Hexagonal Y3AuAl3Ge2 from first principles

Y3AuAl3Ge2 was derived from Y3AgAl3Ge2 (P-62m) by replacing Ag by Au.

Our DFT code relaxed the cell in r2SCAN, with our DFT code's soft PAW datasets, plane waves to 500 eV, Gaussian smearing of 0.1 eV. A copy was also relaxed with PBEsol (our DFT code) and the machine-learned potential PET-MAD-S 1.6.

Computing times, on virtual CPUs of a shared Intel Xeon server
Method | k-points | One run
r2SCAN (our DFT code) | 6×6×8 | 98 s on 1 CPU
PBEsol (our DFT code) | 6×6×8 | 75 s on 1 CPU
OFR2 (VASP) | 6×6×8 | not given
r2SCAN+SOC (our DFT code) | 6×6×8 | 2.7 min on 16 CPUs
HSE06 (our DFT code) | 6×6×8 | 79 s on 8 CPUs
HSE03 (our DFT code) | 6×6×8 | 74 s on 8 CPUs
PET-MAD-S 1.6 | n/a | under 1 s on 1 CPU
One run is the wall time to compute the 9-atom cell from scratch, at fixed geometry with those k-points, plus any analysis of its bands, orbitals and charges, which differs between methods.

The resistivity is only the part that phonons cause in a perfect, ordered crystal, by the Boltzmann equation with harmonic phonons and no thermal expansion. In tests, half of 74 compounds measured 1.1 to 2 times r2SCAN's value, or 1.2 to 2.1 times PBEsol's, in part from their defects. A quarter measured more, carbides often several times as much, and a few about a third less than was computed. Spin-orbit coupling is left out, and can matter with Au: in tests with Ta, W, Re, Ir and Pt, leaving it out put the resistivity 4 to 36% low. The mean over directions is the inverse of the mean conductivity, and is near a polycrystal's value.

The crystal is hexagonal (P-62m). Its primitive cell in fractional coordinates:
a, b, c = 7.036, 7.036, 4.255 Å; α, β, γ = 90°, 90°, 120°
Al 0.7646 0 0.5
Al 0.2354 0.2354 0.5
Al 0 0.7646 0.5
Ge 0.3333 0.6667 0.5
Ge 0.6667 0.3333 0.5
Y 0.4148 0 0
Y 0.5852 0.5852 0
Y 0 0.4148 0
Au 0 0 0

Property | r2SCAN | PBEsol | PET-MAD-S 1.6
Formation energy (eV/atom) | −0.806 | −0.790 | −0.825
Volume per atom (Å³) | 20.27 | 19.79 | 20.24
Resistivity from phonons at 300 K (mean over directions), in μΩ cm | 79.5 | 78.4 | n/a
Bulk modulus (GPa) | n/a | 91 | 84

It has no band gap in r2SCAN. It has none in HSE06 or HSE03 either.

At 0 K, r2SCAN finds no imaginary vibration in a supercell of 108 atoms.